BaSrGe2O6 (Fm-3m)

BaSrGe2O6 was built from SrSnO3 (Imma) by replacing 50% of the Sr by Ba in an ordered pattern, then replacing Sn by Ge.

How was it computed?
Our DFT code relaxed the cell in HSE06, with our DFT code's soft PAW datasets, plane waves to 420 eV, Gaussian smearing of 0.02 eV. A copy was also relaxed with r2SCAN (our DFT code) and the machine-learned potential MACE-MPA-0.

Computing times, on virtual CPUs of a shared AMD EPYC server
Method | k-points | One run
HSE06 (our DFT code) | 6×6×6 | 82 s on 2 CPUs
HSE06 (VASP) | 3×3×3 | not given
r2SCAN (our DFT code) | 6×6×6 | 23 s on 1 CPU
TPSS (VASP) | 6×6×6 | not given
HISS (our DFT code) | 3×3×3 | 36 s on 1 CPU
MACE-MPA-0 | n/a | under 1 s on 1 CPU
One run is the wall time to compute the 10-atom cell from scratch, at fixed geometry with those k-points, plus any analysis of its bands, orbitals and charges, which differs between methods. Semilocal runs correct the energies, forces and stresses of HSE06 (VASP) for a coarse k-mesh, and a single run's time leaves them out.

Where are the atoms?
data_BaSrGe2O6
_symmetry_space_group_name_H-M 'Fm-3m'
_symmetry_Int_Tables_number 225
_cell_length_a 7.703
_cell_length_b 7.703
_cell_length_c 7.703
_cell_angle_alpha 90
_cell_angle_beta 90
_cell_angle_gamma 90
loop_
_atom_site_label
_atom_site_fract_x
_atom_site_fract_y
_atom_site_fract_z
O1 0 0.25 0.25
Ba1 0 0 0.5
Sr1 0 0 0
Ge1 0.25 0.25 0.25

Ge has 6 O at 1.93 Å.

What does the calculation predict?
Property | Method and value
Band gap (eV) | HSE06 gives 1.52, r2SCAN gives 0.38
Formation energy (eV/atom) | HSE06 gives −2.190, r2SCAN gives −2.360, MACE-MPA-0 gives −2.262
Volume per atom (Å³) | HSE06 gives 11.43, r2SCAN gives 11.52, MACE-MPA-0 gives 12.04
Bulk modulus (GPa) | MACE-MPA-0 gives 162
Harmonic-mean electron mass (m_e) | r2SCAN gives 0.118
Shear modulus (GPa) | MACE-MPA-0 gives 111

In HSE06 the gap is direct; the valence edge is mainly O p; the conduction edge is mainly Ge s and O s. The hybrid HISS in our DFT code disagrees on the band gap, giving 2.52 eV. mBEEF in the program VASP has no result, as its relaxation didn't settle in 14 steps.

What is known of its stability?
At 0 K, PBEsol in our DFT code finds no imaginary vibration at the zone centre.